Trigonal BiY2FeO6 from first principles

This crystal was modelled from BiIn2FeO6 (R3) by replacing In by Y.

The geometry is from HSE06 (our DFT code, 420 eV cutoff) under symmetry constraints. Single-point runs followed with G0W0@HSE06 (VASP). Values from r2SCAN (our DFT code) follow a separate relaxation.

Computing times, on virtual CPUs of a shared AMD EPYC server
Method | k-points | One run
HSE06 (our DFT code) | 3×3×3 | 95 s on 1 CPU
r2SCAN (our DFT code) | 5×5×5 | 87 s on 1 CPU
r2SCAN+rVV10 (our DFT code) | 5×5×5 | 50 s on 1 CPU
TASK (VASP) | 5×5×5 | not given
r2SCANh (our DFT code) | 3×3×3 | 2.4 min on 1 CPU
G0W0@HSE06 (VASP) | 3×3×3 | not given
evGW@r2SCAN (VASP) | 2×2×2 | not given
G0W0+BSE (VASP) | 6×6×6 | not given
PBEsol+DMFT (w2dynamics) | 8×8×8 | not given
One run is the wall time to compute the 10-atom cell from scratch, at fixed geometry with those k-points, plus any analysis of its bands, orbitals and charges, which differs between methods. Semilocal runs correct the energies, forces and stresses of HSE06 (our DFT code) and r2SCANh (our DFT code) for a coarse k-mesh, and a single run's time leaves them out. The time of a method with +BSE in its name includes its semilocal bands and screening, but not the run whose gap it borrows. DMFT's k-points and times are for primitive cells, which can have fewer atoms, and one run covers its bands and all the iterations of its loop.

The G0W0@HSE06 k-mesh misses a band edge, which was reached by a step of 0.24 eV along the r2SCAN bands. Spin-orbit coupling is left out of the properties listed below, though the crystal holds Bi. The HSE06 k-mesh is coarse, which can put its gap about 0.05 eV off. Bulk BiY2FeO6 was computed with parallel spins. At its relaxed geometry under PBEsol, the lower of two antiparallel starts ends about 25 meV per magnetic atom lower, so the moment, gap and stability given are not the ground state's.

data_BiY2FeO6
_symmetry_space_group_name_H-M 'R3'
_symmetry_Int_Tables_number 146
_cell_length_a 5.629
_cell_length_b 5.629
_cell_length_c 15.151
_cell_angle_alpha 90
_cell_angle_beta 90
_cell_angle_gamma 120
loop_
_atom_site_label
_atom_site_fract_x
_atom_site_fract_y
_atom_site_fract_z
O1 0.0496 0.3878 0.0565
O2 0.0045 0.6421 0.2127
Fe1 0 0 0.4889
Y1 0 0 0.2754
Y2 0 0 0.7849
Bi1 0 0 0.0015

Method | Band gap (eV) | Formation energy (eV/atom) | Spin moment per atom (μB) | Volume per atom (Å³)
HSE06 | 2.75 | −2.475 | 0.50 | 13.86
G0W0@HSE06 | 3.61 | n/a | n/a | n/a
r2SCAN | 1.37 | −2.572 | 0.50 | 13.93

In Quantum ESPRESSO, PBEsol gives a band gap of 0.71 eV (while in our DFT code it gives 0.60 eV). evGW@r2SCAN tends to overestimate gaps. The self-consistent evGW@r2SCAN in the program VASP gives a band gap of 3.90 eV. LDA in the program GPAW disagrees on the band gap, giving 0.39 eV. Dynamical mean-field theory (PBEsol+DMFT in w2dynamics; U = 7.2 eV and J = 0.82 eV on Fe d; a static U of 8 eV on O p) describes the paramagnet at 600 K. Such results depend on U and J, and a gap is typically 0.6 eV off. The paramagnet is an insulator, whose states are 30% Fe d just below the gap and 2% just above. It has a gap of about 3.3 eV and unscreened d moments of up to 4.7 μB. Excitons were added by the Bethe-Salpeter equation (G0W0+BSE, in VASP), on r2SCAN bands moved rigidly to the gap of G0W0@HSE06. In tests, such excitons' binding energies lay 10 to 90% above those of published calculations. The ions are held still. In a polar crystal their screening weakens the real binding, at times severalfold if it is well under 1 eV. In a magnet the binding energy is rough, and excitons that flip a spin are left out. The equation's k-mesh and limited bands can put its refractive index 5% off, or 10% near the absorption edge. Too narrow a borrowed gap puts the excitons too low by as much, and an index too high. In G0W0+BSE, the lowest direct exciton's binding energy is 0.56 eV, the lowest bright exciton's energy is 3.68 eV and the mean refractive index at 589 nm is 2.22. The binding energy counts from the smallest direct gap, and that exciton is bright.

At 0 K, PBEsol in our DFT code finds no imaginary vibration at the zone centre.